Computed properties of Be3Zn3Se3TeS2 (P31m)

Be3Zn3Se3TeS2 was modelled from CdZnSeTe (P3m1; itself made from Cd2SeTe by substitution) by replacing Cd by Be, then replacing 66.7% of the Te by S in an ordered pattern.

We optimised the atoms and lattice with plane-wave PBEsol in VASP, keeping the symmetry. We then ran the hybrid HSE06@PBE (GPAW) on the result. For comparison we relaxed it with the machine-learned potential MACE-MPA-0.

Computing times, on virtual CPUs of a shared server
Method | k-points | One run
PBEsol (VASP) | 4×5×5 | not given
r2SCAN (GPAW) | 4×5×5 | 19 min on 4 CPUs
HSE06@PBE (GPAW) | 2×3×3 | 3.1 min on 2 CPUs
MACE-MPA-0 | n/a | under 1 s on 1 CPU
One run is the wall time to compute the 12-atom cell from scratch, at fixed geometry with those k-points, plus any analysis of its bands, orbitals and charges, which differs between methods.

The HSE06@PBE k-mesh misses a band edge, which was reached by a step of 0.36 eV along the PBEsol bands. Spin-orbit coupling is left out of the properties listed below, though the crystal holds Te. In PBEsol, the conduction edge lies off the points of symmetry and was only roughly located, which at times puts the electron mass 10% or more off.

Property | Method and value
Band gap (eV) | PBEsol gives 2.46, HSE06@PBE gives 3.56
Volume per atom (Å³) | PBEsol gives 19.39, MACE-MPA-0 gives 20.39
Bulk modulus (GPa) | PBEsol gives 72, MACE-MPA-0 gives 66
Harmonic-mean electron mass (m_e) | PBEsol gives 0.449
Harmonic-mean hole mass (m_e) | PBEsol gives 0.45

In PBEsol the gap is indirect; the valence edge is mainly S p, Te p and Se p.

At 0 K, PBEsol finds no imaginary vibration at the zone centre.

The crystal is trigonal (P31m). Its primitive cell in POSCAR format:
Be3Zn3Se3TeS2
1.0
0 0 6.2504
5.6773 -3.2778 0
0 6.5556 0
Zn Se Be S Te
3 3 3 2 1
Direct
0.4966 0 0.9687
0.4966 0.3646 0.698
0.4966 0.6354 0.3333
0.1084 0 0.9921
0.1084 0.3413 0.6746
0.1084 0.6587 0.3333
0.9841 0.3333 0
0.9841 0.6667 0.6667
0.0248 0 0.3333
0.6474 0.3333 0
0.6474 0.6667 0.6667
0.641 0 0.3333